SnSi4CGe4 (Imm2)

The starting structure is that of SiGe (F-43m), with 1/5 of the Si replaced by Sn and 1/5 of the Ge replaced by C in one ordered arrangement.

Structure relaxed by PBE in a DFT program. Relaxed separately: the machine-learned potential PET-OMAD-S.

Computing times, on virtual CPUs of a shared Intel Xeon (Granite Rapids) server
Method | k-points | One run
PBE | 8×8×8 | 2.4 min on 2 CPUs
r2SCAN+D3(BJ) | 8×8×8 | 5.7 min on 1 CPU
PET-OMAD-S | n/a | under 1 s on 1 CPU
One run is the wall time to compute the 10-atom cell from scratch, at fixed geometry with those k-points, plus any analysis of its bands, orbitals and charges, which differs between methods.

The formation energy's elemental references include diamond-cubic C. The hardness isn't simulated, but is estimated as 0.151 times the shear modulus, by Teter's empirical rule. In tests on known covalent crystals, that was typically within 20% of the measured hardness, and at times 50% off. It leaves out the hardening of real samples by alloying, dopants and other defects.

The crystal is orthorhombic (Imm2). Its primitive cell in JSON:
{"lattice_angstrom": [[0.0, -3.8293, 0.0], [-3.9006, 0.0, 0.0], [1.9503, -1.9146, -13.8158]], "species": ["C", "Si", "Si", "Si", "Si", "Ge", "Ge", "Ge", "Ge", "Sn"], "fractional": [[0.34, 0.16, 0.3201], [0.9986, 0.0014, 0.0027], [0.8078, 0.1922, 0.3844], [0.2056, 0.7944, 0.5889], [0.6023, 0.3977, 0.7954], [0.9489, 0.5511, 0.1023], [0.7572, 0.7428, 0.4857], [0.1545, 0.3455, 0.6911], [0.5513, 0.9487, 0.8974], [0.384, 0.616, 0.2321]]}

Property | PBE | PET-OMAD-S
Formation energy (eV/atom) | 0.247 | 0.216
Volume per atom (Å³) | 20.64 | 19.89
Bulk modulus (GPa) | 78 | 85
Vickers hardness estimate (GPa) | 7.6 | 6.8

It has no band gap in PBE.

At 0 K, PBE finds no imaginary vibration at the zone centre. In PBE it is unstable against its elements.